Relaxed structures: LiZnP

In LiZnP, every Zn atom was replaced by Cd or Sn. Each began in the structure of LiZnP, and the atoms and the lattice relaxed within its symmetry.

LiZnP (P63mc), relaxed in PBEsol (Quantum ESPRESSO):
{"group": "P6_3mc", "cell": {"a": 3.975, "c": 6.432}, "sites": [["Li", "2a", 0, 0, 0.004], ["P", "2b", "1/3", "2/3", 0.8324], ["Zn", "2b", "1/3", "2/3", 0.2173]]}

LiZnP (P63mc), relaxed in optPBE-vdW (VASP):
{"group": "P6_3mc", "cell": {"a": 4.045, "c": 6.61}, "sites": [["Li", "2a", 0, 0, 0.4967], ["P", "2b", "1/3", "2/3", 0.8384], ["Zn", "2b", "1/3", "2/3", 0.2186]]}

LiCdP (P63mc), relaxed in PBEsol (Quantum ESPRESSO):
{"group": "P6_3mc", "cell": {"a": 4.206, "c": 7.091}, "sites": [["Cd", "2b", "1/3", "2/3", 0.2245], ["Li", "2a", 0, 0, 0.4706], ["P", "2b", "1/3", "2/3", 0.8586]]}

LiCdP (P63mc), relaxed in optPBE-vdW (VASP):
{"group": "P6_3mc", "cell": {"a": 4.285, "c": 7.396}, "sites": [["Cd", "2b", "1/3", "2/3", 0.2261], ["Li", "2a", 0, 0, 0.4585], ["P", "2b", "1/3", "2/3", 0.8691]]}

LiSnP (P63mc), unstable to distortion according to a learned potential, relaxed in PBEsol (Quantum ESPRESSO):
{"group": "P6_3mc", "cell": {"a": 4.781, "c": 5.989}, "sites": [["Li", "2a", 0, 0, 0.4943], ["P", "2b", "1/3", "2/3", 0.8068], ["Sn", "2b", "1/3", "2/3", 0.2526]]}

LiSnP (P63mc), unstable to distortion according to a learned potential, relaxed in optPBE-vdW (VASP):
{"group": "P6_3mc", "cell": {"a": 4.879, "c": 6.408}, "sites": [["Li", "2a", 0, 0, 0.4697], ["P", "2b", "1/3", "2/3", 0.833], ["Sn", "2b", "1/3", "2/3", 0.2509]]}

LiSnP (P63mc), held on the lattice of LiZnP, relaxed in PBEsol (Quantum ESPRESSO):
{"group": "P6_3mc", "cell": {"a": 3.975, "c": 6.43}, "sites": [["Li", "2a", 0, 0, 0.4785], ["P", "2b", "1/3", "2/3", 0.8502], ["Sn", "2b", "1/3", "2/3", 0.225]]}

LiSnP (P63mc), held on the lattice of LiZnP, relaxed in optPBE-vdW (VASP):
{"group": "P6_3mc", "cell": {"a": 4.045, "c": 6.609}, "sites": [["Li", "2a", 0, 0, 0.4742], ["P", "2b", "1/3", "2/3", 0.8562], ["Sn", "2b", "1/3", "2/3", 0.2233]]}
